Monoclinic SnPb5SeS5 from first principles

This crystal was built from SnGe5SeTe5 (Pm; itself made from GeTe by substitution) by replacing Ge by Pb, then replacing Te by S.

How was it computed?
HSE06: hybrid DFT (VASP), gave the structure
r2SCAN: meta-GGA DFT (VASP), relaxed for itself
PET-OMat-S: machine-learned potential, relaxed for itself

Computing times, on virtual CPUs of a shared Intel Xeon server
Method | k-points | One run
HSE06 (VASP) | 2×3×2 | 5.1 min on 16 CPUs
r2SCAN (VASP) | 4×6×3 | 3.3 min on 4 CPUs
r2SCAN-L (VASP) | 4×6×3 | 3.4 min on 2 CPUs
mBJ (VASP) | 4×6×3 | 32 min on 1 CPU
r2SCAN50 (VASP) | 2×3×2 | 2.9 min on 16 CPUs
PET-OMat-S | n/a | under 1 s on 1 CPU
One run is the wall time to compute the 12-atom cell from scratch, at fixed geometry with those k-points, plus any analysis of its bands, orbitals and charges, which differs between methods. Semilocal runs correct the energies, forces and stresses of HSE06 (VASP) for a coarse k-mesh, and a single run's time leaves them out.

Spin-orbit coupling is left out of the properties listed below, though the crystal holds Pb. The formation energy's elemental references include the S8 molecule. The HSE06 k-mesh is coarse, which can put its gap about 0.1 eV off.

Where are the atoms?
The crystal is monoclinic (Pm). Its primitive cell in POSCAR format:
SnPb5SeS5
1.0
7.3931 0 0.0235
0 4.2185 0
0.0315 0 10.3796
Pb Se Sn S
5 1 1 5
Direct
0.9987 0 0.0039
0.6528 0 0.6633
0.3273 0 0.3322
0.4929 0.5 0.9906
0.8324 0.5 0.3259
0.8295 0.5 0.8357
0.1709 0.5 0.651
0.3471 0 0.8353
0.023 0 0.5085
0.6836 0 0.1727
0.4839 0.5 0.5048
0.1577 0.5 0.1761

Sn has 5 S at 2.76 to 3.14 and 1 Se at 3.16 Å.

What does the calculation predict?
Property | HSE06 | r2SCAN | PET-OMat-S
Band gap (eV) | 0.79 | 0.41 | n/a
Formation energy (eV/atom) | −0.521 | −0.626 | −0.529
Volume per atom (Å³) | 26.98 | 26.97 | 27.37
Bulk modulus (GPa) | n/a | n/a | 40
Harmonic-mean electron mass (m_e) | n/a | 0.178 | n/a
Harmonic-mean hole mass (m_e) | n/a | 0.13 | n/a

r2SCAN50 typically makes a semiconductor's gap 2.2 eV too wide. The hybrid r2SCAN50 in the program VASP disagrees on the band gap, giving 2.41 eV.

What is known of its stability?
At 0 K, PET-OMat-S finds no imaginary vibration in a supercell of 24 atoms.